Crystal record: In4ScAlN6 (P3m1)

In4ScAlN6 was built from In4GaAlN6 (P3m1; itself made from InN by substitution) by replacing Ga by Sc.

How was it computed?
Our DFT code relaxed the cell in PBEsol, with our DFT code's soft PAW datasets, plane waves to 420 eV, Gaussian smearing of 0.1 eV. That geometry also served for the hybrid HSE06 (our DFT code). A copy was also relaxed with the machine-learned potential PET-MAD-S 1.6.

Computing times, on virtual CPUs of a shared Intel Xeon (Granite Rapids) server
Method | k-points | One run
PBEsol (our DFT code) | 12×12×2 | 1.8 min on 1 CPU
r2SCAN (VASP) | 12×12×2 | not given
HSE06 (our DFT code) | 7×7×1 | 4.4 min on 1 CPU
PET-MAD-S 1.6 | n/a | under 1 s on 1 CPU
One run is the wall time to compute the 12-atom cell from scratch, at fixed geometry with those k-points, plus any analysis of its bands, orbitals and charges, which differs between methods.

Where are the atoms?
data_In4ScAlN6
_symmetry_space_group_name_H-M 'P3m1'
_symmetry_Int_Tables_number 156
_cell_length_a 3.456
_cell_length_b 3.456
_cell_length_c 16.72
_cell_angle_alpha 90
_cell_angle_beta 90
_cell_angle_gamma 120
loop_
_atom_site_label
_atom_site_fract_x
_atom_site_fract_y
_atom_site_fract_z
N1 0.6667 0.3333 0.2973
N2 0.3333 0.6667 0.1227
N3 0.6667 0.3333 0.6146
N4 0.3333 0.6667 0.4731
N5 0.6667 0.3333 0.9621
N6 0.3333 0.6667 0.7878
Al1 0.6667 0.3333 0.5025
Sc1 0.3333 0.6667 0.9983
In1 0.6667 0.3333 0.1682
In2 0.3333 0.6667 0.3422
In3 0.6667 0.3333 0.8327
In4 0.3333 0.6667 0.6587

What is known of its stability?
At 0 K, PET-MAD-S 1.6 finds no imaginary vibration in a supercell of 48 atoms.

What does the calculation predict?
Property | PBEsol | HSE06 | PET-MAD-S 1.6
Band gap (eV) | 0.69 | 1.72 | n/a
Formation energy (eV/atom) | −0.471 | n/a | −0.610
Volume per atom (Å³) | 14.41 | n/a | 14.51
Bulk modulus (GPa) | n/a | n/a | 147

In PBEsol the gap is direct; the valence edge is mainly N p; the conduction edge is mainly N s and In s. In Quantum ESPRESSO, PBEsol gives a formation energy of −0.513 eV/atom.